Relaxed structures: SrGaGeH

In SrGaGeH, every Ge atom was replaced by Si or Sn. Each began in the structure of SrGaGeH, and the atoms and the lattice relaxed within its symmetry.

SrGaGeH (P3m1), relaxed in PBE (ABINIT):
{"group": "P3m1", "cell": {"a": 4.256, "c": 5.014}, "sites": [["Ga", "1a", 0, 0, 0.5617], ["Ge", "1c", "2/3", "1/3", 0.44], ["H", "1a", 0, 0, 0.9134], ["Sr", "1b", "1/3", "2/3", 0.0036]]}

SrGaGeH (P3m1), relaxed in r2SCAN (GPAW):
{"group": "P3m1", "cell": {"a": 4.218, "c": 5.008}, "sites": [["Ga", "1a", 0, 0, 0.5593], ["Ge", "1c", "2/3", "1/3", 0.4434], ["H", "1a", 0, 0, 0.9118], ["Sr", "1b", "1/3", "2/3", 0.0043]]}

SrGaSiH (P3m1), relaxed in PBE (ABINIT):
{"group": "P3m1", "cell": {"a": 4.192, "c": 4.992}, "sites": [["Ga", "1a", 0, 0, 0.5545], ["H", "1a", 0, 0, 0.9098], ["Si", "1c", "2/3", "1/3", 0.4499], ["Sr", "1b", "1/3", "2/3", 0.0046]]}

SrGaSiH (P3m1), relaxed in r2SCAN (GPAW):
{"group": "P3m1", "cell": {"a": 4.179, "c": 4.998}, "sites": [["Ga", "1a", 0, 0, 0.5542], ["H", "1a", 0, 0, 0.9094], ["Si", "1c", "2/3", "1/3", 0.4513], ["Sr", "1b", "1/3", "2/3", 0.0039]]}

SrGaSnH (P3m1), relaxed in PBEsol (GPAW):
{"group": "P3m1", "cell": {"a": 4.427, "c": 5.042}, "sites": [["Ga", "1a", 0, 0, 0.5769], ["H", "1a", 0, 0, 0.9289], ["Sn", "1c", "2/3", "1/3", 0.4324], ["Sr", "1b", "1/3", "2/3", 0.9806]]}

SrGaSnH (P3m1), held on the lattice of SrGaGeH, relaxed in PBE (ABINIT):
{"group": "P3m1", "cell": {"a": 4.256, "c": 5.014}, "sites": [["Ga", "1a", 0, 0, 0.584], ["H", "1a", 0, 0, 0.9287], ["Sn", "1c", "2/3", "1/3", 0.4266], ["Sr", "1b", "1/3", "2/3", 0.9795]]}

SrGaSnH (P3m1), held on the lattice of SrGaGeH, relaxed in r2SCAN (GPAW):
{"group": "P3m1", "cell": {"a": 4.218, "c": 5.007}, "sites": [["Ga", "1a", 0, 0, 0.5801], ["H", "1a", 0, 0, 0.9262], ["Sn", "1c", "2/3", "1/3", 0.4309], ["Sr", "1b", "1/3", "2/3", 0.9817]]}
